Relaxed structures: La2BiTe

In La2BiTe, one Te atom in 7 was replaced by P, Se or Br. All runs used one cell of 28 atoms, in which the atoms and the lattice relaxed.

La2BiTe (R-3m), relaxed in PBEsol:
{"group": "R-3m", "cell": {"a": 4.587, "c": 22.377}, "sites": [["Bi", "3a", 0, 0, 0], ["La", "6c", 0, 0, 0.25], ["Te", "3b", 0, 0, 0.5]]}

La2BiTe (R-3m), relaxed in HISS:
{"group": "R-3m", "cell": {"a": 4.639, "c": 22.671}, "sites": [["Bi", "3a", 0, 0, 0], ["La", "6c", 0, 0, 0.2511], ["Te", "3b", 0, 0, 0.5]]}

La2BiTe (R-3m), relaxed in HSE06:
{"group": "R-3m", "cell": {"a": 4.635, "c": 22.643}, "sites": [["Bi", "3a", 0, 0, 0], ["La", "6c", 0, 0, 0.2509], ["Te", "3b", 0, 0, 0.5]]}

P substituting for Te in La2BiTe (R-3m), 1 in 7, relaxed in r2SCAN:
{"group": "R-3", "cell": {"a": 12.283, "c": 22.588}, "sites": [["Bi", "3a", 0, 0, 0], ["Bi", "18f", 0.0428, 0.2392, 0.6685], ["La", "6c", 0, 0, 0.2521], ["La", "18f", 0.0425, 0.2206, 0.4206], ["La", "18f", 0.0487, 0.2399, 0.9179], ["P", "3b", 0, 0, 0.5], ["Te", "18f", 0.0492, 0.2382, 0.1669]]}

P substituting for Te in La2BiTe (R-3m), 1 in 7, relaxed in PBEsol:
{"group": "R-3", "cell": {"a": 12.094, "c": 22.22}, "sites": [["Bi", "3b", 0, 0, 0.5], ["Bi", "18f", 0.0422, 0.8027, 0.1686], ["La", "6c", 0, 0, 0.2487], ["La", "18f", 0.0419, 0.8211, 0.921], ["La", "18f", 0.0491, 0.8094, 0.4169], ["P", "3a", 0, 0, 0], ["Te", "18f", 0.0496, 0.8111, 0.6671]]}

P substituting for Te in La2BiTe (R-3m), 1 in 7, relaxed in HISS:
{"group": "R-3", "cell": {"a": 12.236, "c": 22.49}, "sites": [["Bi", "3b", 0, 0, 0.5], ["Bi", "18f", 0.0428, 0.8035, 0.1686], ["La", "6c", 0, 0, 0.2472], ["La", "18f", 0.0425, 0.8226, 0.9207], ["La", "18f", 0.0485, 0.8086, 0.4182], ["P", "3a", 0, 0, 0], ["Te", "18f", 0.049, 0.8112, 0.6669]]}

P substituting for Te in La2BiTe (R-3m), 1 in 7, relaxed in HSE06:
{"group": "R-3", "cell": {"a": 12.225, "c": 22.464}, "sites": [["Bi", "3b", 0, 0, 0.5], ["Bi", "18f", 0.0426, 0.8033, 0.1686], ["La", "6c", 0, 0, 0.2474], ["La", "18f", 0.0423, 0.8224, 0.9209], ["La", "18f", 0.0486, 0.8087, 0.4179], ["P", "3a", 0, 0, 0], ["Te", "18f", 0.0491, 0.8113, 0.667]]}

Se substituting for Te in La2BiTe (R-3m), 1 in 7, relaxed in r2SCAN:
{"group": "R-3", "cell": {"a": 12.279, "c": 22.642}, "sites": [["Bi", "3b", 0, 0, 0.5], ["Bi", "18f", 0.0445, 0.8059, 0.1677], ["La", "6c", 0, 0, 0.2489], ["La", "18f", 0.0445, 0.8154, 0.9181], ["La", "18f", 0.0484, 0.8094, 0.4174], ["Se", "3a", 0, 0, 0], ["Te", "18f", 0.0491, 0.8102, 0.6668]]}

Se substituting for Te in La2BiTe (R-3m), 1 in 7, relaxed in PBEsol:
{"group": "R-3", "cell": {"a": 12.095, "c": 22.268}, "sites": [["Bi", "3b", 0, 0, 0.5], ["Bi", "18f", 0.044, 0.8052, 0.1678], ["La", "6c", 0, 0, 0.2495], ["La", "18f", 0.0439, 0.8156, 0.9189], ["La", "18f", 0.0487, 0.8096, 0.4166], ["Se", "3a", 0, 0, 0], ["Te", "18f", 0.0493, 0.8105, 0.667]]}

Se substituting for Te in La2BiTe (R-3m), 1 in 7, relaxed in HISS:
{"group": "R-3", "cell": {"a": 12.234, "c": 22.542}, "sites": [["Bi", "3b", 0, 0, 0.5], ["Bi", "18f", 0.0445, 0.8058, 0.1677], ["La", "6c", 0, 0, 0.2484], ["La", "18f", 0.0444, 0.8155, 0.9178], ["La", "18f", 0.0484, 0.8092, 0.4177], ["Se", "3a", 0, 0, 0], ["Te", "18f", 0.0491, 0.8103, 0.6668]]}

Se substituting for Te in La2BiTe (R-3m), 1 in 7, relaxed in HSE06:
{"group": "R-3", "cell": {"a": 12.222, "c": 22.515}, "sites": [["Bi", "3a", 0, 0, 0], ["Bi", "18f", 0.0443, 0.2387, 0.6677], ["La", "6c", 0, 0, 0.2514], ["La", "18f", 0.0443, 0.2287, 0.4181], ["La", "18f", 0.0484, 0.2392, 0.9175], ["Se", "3b", 0, 0, 0.5], ["Te", "18f", 0.0491, 0.2387, 0.1669]]}

Br substituting for Te in La2BiTe (R-3m), 1 in 7, relaxed in r2SCAN:
{"group": "R-3", "cell": {"a": 12.295, "c": 22.701}, "sites": [["Bi", "3a", 0, 0, 0], ["Bi", "18f", 0.0474, 0.2372, 0.666], ["Br", "3b", 0, 0, 0.5], ["La", "6c", 0, 0, 0.2499], ["La", "18f", 0.0478, 0.2413, 0.4151], ["La", "18f", 0.0481, 0.238, 0.9171], ["Te", "18f", 0.0486, 0.2395, 0.1667]]}

Br substituting for Te in La2BiTe (R-3m), 1 in 7, relaxed in PBEsol:
{"group": "R-3", "cell": {"a": 12.108, "c": 22.295}, "sites": [["Bi", "3b", 0, 0, 0.5], ["Bi", "18f", 0.0465, 0.8088, 0.1665], ["Br", "3a", 0, 0, 0], ["La", "6c", 0, 0, 0.2506], ["La", "18f", 0.0468, 0.8086, 0.9167], ["La", "18f", 0.0482, 0.8099, 0.4163], ["Te", "18f", 0.0486, 0.8095, 0.6668]]}

Br substituting for Te in La2BiTe (R-3m), 1 in 7, relaxed in HISS:
{"group": "R-3", "cell": {"a": 12.252, "c": 22.607}, "sites": [["Bi", "3b", 0, 0, 0.5], ["Bi", "18f", 0.0477, 0.8108, 0.1658], ["Br", "3a", 0, 0, 0], ["La", "6c", 0, 0, 0.25], ["La", "18f", 0.0481, 0.8055, 0.9144], ["La", "18f", 0.0481, 0.8103, 0.4175], ["Te", "18f", 0.0485, 0.8088, 0.6667]]}

Br substituting for Te in La2BiTe (R-3m), 1 in 7, relaxed in HSE06:
{"group": "R-3", "cell": {"a": 12.241, "c": 22.584}, "sites": [["Bi", "3a", 0, 0, 0], ["Bi", "18f", 0.0478, 0.237, 0.6659], ["Br", "3b", 0, 0, 0.5], ["La", "6c", 0, 0, 0.2497], ["La", "18f", 0.048, 0.2378, 0.9172], ["La", "18f", 0.0481, 0.2426, 0.4146], ["Te", "18f", 0.0484, 0.2396, 0.1667]]}
